Computed properties of HfZrW2N4O4 (Cm)

HfZrW2N4O4 was built from ZrWN2O2 (C2/m; itself made from TaNO by substitution) by replacing 50% of the Zr by Hf in an ordered pattern.

How was it computed?
Structure relaxed by PBEsol in the program VASP. Also run on that structure: the hybrid HSE06@PBE (GPAW). Relaxed separately: the machine-learned potential MACE-MPA-0+D3(BJ).

Computing times, on virtual CPUs of a shared server
Method | k-points | One run
PBEsol (VASP) | 6×6×4 | not given
HSE06@PBE (GPAW) | 4×4×2 | 11 min on 4 CPUs
MACE-MPA-0+D3(BJ) | n/a | under 1 s on 1 CPU
One run is the wall time to compute the 12-atom cell from scratch, at fixed geometry with those k-points, plus any analysis of its bands, orbitals and charges, which differs between methods.

Spin-orbit coupling is left out of the properties listed below, though the crystal holds W.

What does the calculation predict?
Property | Method and value
Band gap (eV) | PBEsol gives 1.11, HSE06@PBE gives 2.38
Formation energy (eV/atom) | PBEsol gives −1.777
Volume per atom (Å³) | PBEsol gives 13.76, MACE-MPA-0+D3(BJ) gives 14.28
Harmonic-mean electron mass (m_e) | PBEsol gives 0.623

In PBEsol the gap is indirect; the valence edge is mainly N p; the conduction edge is mainly W d.

What is known of its stability?
At 0 K, MACE-MPA-0+D3(BJ) finds it unstable, with imaginary vibration at the zone centre (down to 54i cm⁻¹).

Where are the atoms?
The crystal is monoclinic (Cm). Its primitive cell in fractional coordinates:
a, b, c = 6.844, 6.844, 6.757 Å; α, β, γ = 106.36°, 106.36°, 33.07°
N 0.7478 0.7478 0.1478
N 0.2543 0.2543 0.8557
N 0.4509 0.4509 0.1412
N 0.5483 0.5483 0.8609
O 0.6406 0.6406 0.4823
O 0.3583 0.3583 0.5151
O 0.8807 0.8807 0.8031
O 0.1212 0.1212 0.1945
Hf 0.3039 0.3039 0.1972
Zr 0.6954 0.6954 0.8043
W 0.598 0.598 0.1999
W 0.4008 0.4008 0.7982